Relaxed structures: AgInO2

In AgInO2, one In atom in 7 was replaced by Cd or Hg. All runs used one cell of 28 atoms, in which the atoms and the lattice relaxed.

AgInO2 (R-3m), relaxed in N12 (VASP):
{"group": "R-3m", "cell": {"a": 3.284, "c": 18.819}, "sites": [["Ag", "3a", 0, 0, 0], ["In", "3b", 0, 0, 0.5], ["O", "6c", 0, 0, 0.1102]]}

AgInO2 (R-3m), relaxed in r2SCAN+D4 (our DFT code):
{"group": "R-3m", "cell": {"a": 3.271, "c": 18.923}, "sites": [["Ag", "3a", 0, 0, 0], ["In", "3b", 0, 0, 0.5], ["O", "6c", 0, 0, 0.1098]]}

Cd substituting for In in AgInO2 (R-3m), 1 in 7, spin-polarized, relaxed in r2SCAN (our DFT code):
{"group": "R-3", "cell": {"a": 8.719, "c": 18.883}, "sites": [["Ag", "3a", 0, 0, 0], ["Ag", "18f", 0.0504, 0.2478, 0.6669], ["Cd", "3b", 0, 0, 0.5], ["In", "18f", 0.0475, 0.2385, 0.1669], ["O", "6c", 0, 0, 0.1102], ["O", "18f", 0.0471, 0.2376, 0.7759], ["O", "18f", 0.0509, 0.2516, 0.5586]]}

Cd substituting for In in AgInO2 (R-3m), 1 in 7, spin-polarized, relaxed in PBEsol (our DFT code):
{"group": "R-3", "cell": {"a": 8.71, "c": 18.76}, "sites": [["Ag", "3b", 0, 0, 0.5], ["Ag", "18f", 0.0515, 0.8012, 0.1668], ["Cd", "3a", 0, 0, 0], ["In", "18f", 0.0476, 0.809, 0.6671], ["O", "6c", 0, 0, 0.3901], ["O", "18f", 0.0473, 0.8093, 0.2754], ["O", "18f", 0.0509, 0.8002, 0.0588]]}

Cd substituting for In in AgInO2 (R-3m), 1 in 7, spin-polarized, relaxed in N12 (VASP) (doubtful):
{"group": "R-3", "cell": {"a": 8.728, "c": 18.742}, "sites": [["Ag", "3a", 0, 0, 0], ["Ag", "18f", 0.0509, 0.2478, 0.6668], ["Cd", "3b", 0, 0, 0.5], ["In", "18f", 0.0473, 0.2382, 0.167], ["O", "6c", 0, 0, 0.1105], ["O", "18f", 0.0472, 0.2377, 0.7761], ["O", "18f", 0.0512, 0.2523, 0.5581]]}

Cd substituting for In in AgInO2 (R-3m), 1 in 7, spin-polarized, relaxed in r2SCAN+D4 (our DFT code):
{"group": "R-3", "cell": {"a": 8.682, "c": 18.858}, "sites": [["Ag", "3b", 0, 0, 0.5], ["Ag", "18f", 0.05, 0.8028, 0.1669], ["Cd", "3a", 0, 0, 0], ["In", "18f", 0.0475, 0.809, 0.6669], ["O", "6c", 0, 0, 0.39], ["O", "18f", 0.047, 0.8095, 0.2758], ["O", "18f", 0.0508, 0.7994, 0.0588]]}

Hg substituting for In in AgInO2 (R-3m), 1 in 7, spin-polarized, relaxed in r2SCAN (our DFT code):
{"group": "R-3", "cell": {"a": 8.747, "c": 18.933}, "sites": [["Ag", "3b", 0, 0, 0.5], ["Ag", "18f", 0.051, 0.7989, 0.1675], ["Hg", "3a", 0, 0, 0], ["In", "18f", 0.0464, 0.8092, 0.667], ["O", "6c", 0, 0, 0.3897], ["O", "18f", 0.0461, 0.8086, 0.2763], ["O", "18f", 0.052, 0.7954, 0.0592]]}

Hg substituting for In in AgInO2 (R-3m), 1 in 7, spin-polarized, relaxed in PBEsol (our DFT code):
{"group": "R-3", "cell": {"a": 8.739, "c": 18.807}, "sites": [["Ag", "3a", 0, 0, 0], ["Ag", "18f", 0.0526, 0.2551, 0.6674], ["Hg", "3b", 0, 0, 0.5], ["In", "18f", 0.0466, 0.2373, 0.1672], ["O", "6c", 0, 0, 0.1101], ["O", "18f", 0.0464, 0.2381, 0.7758], ["O", "18f", 0.0521, 0.2558, 0.5595]]}

Hg substituting for In in AgInO2 (R-3m), 1 in 7, spin-polarized, relaxed in N12 (VASP):
{"group": "R-3", "cell": {"a": 8.755, "c": 18.804}, "sites": [["Ag", "3a", 0, 0, 0], ["Ag", "18f", 0.0519, 0.2528, 0.6674], ["Hg", "3b", 0, 0, 0.5], ["In", "18f", 0.0461, 0.2368, 0.1671], ["O", "6c", 0, 0, 0.1106], ["O", "18f", 0.0463, 0.2376, 0.7765], ["O", "18f", 0.0524, 0.2575, 0.5588]]}

Hg substituting for In in AgInO2 (R-3m), 1 in 7, spin-polarized, relaxed in r2SCAN+D4 (our DFT code):
{"group": "R-3", "cell": {"a": 8.711, "c": 18.909}, "sites": [["Ag", "3b", 0, 0, 0.5], ["Ag", "18f", 0.0506, 0.7991, 0.1675], ["Hg", "3a", 0, 0, 0], ["In", "18f", 0.0464, 0.8091, 0.6669], ["O", "6c", 0, 0, 0.3899], ["O", "18f", 0.046, 0.8086, 0.2762], ["O", "18f", 0.0519, 0.7954, 0.0594]]}

Hg substituting for In in AgInO2 (R-3m), 1 in 7, spin-polarized, relaxed in HSE06 (VASP):
{"group": "R-3", "cell": {"a": 8.791, "c": 18.871}, "sites": [["Ag", "3a", 0, 0, 0], ["Ag", "18f", 0.0506, 0.2506, 0.6674], ["Hg", "3b", 0, 0, 0.5], ["In", "18f", 0.0463, 0.2371, 0.1669], ["O", "6c", 0, 0, 0.1104], ["O", "18f", 0.0462, 0.2373, 0.7765], ["O", "18f", 0.052, 0.2567, 0.559]]}
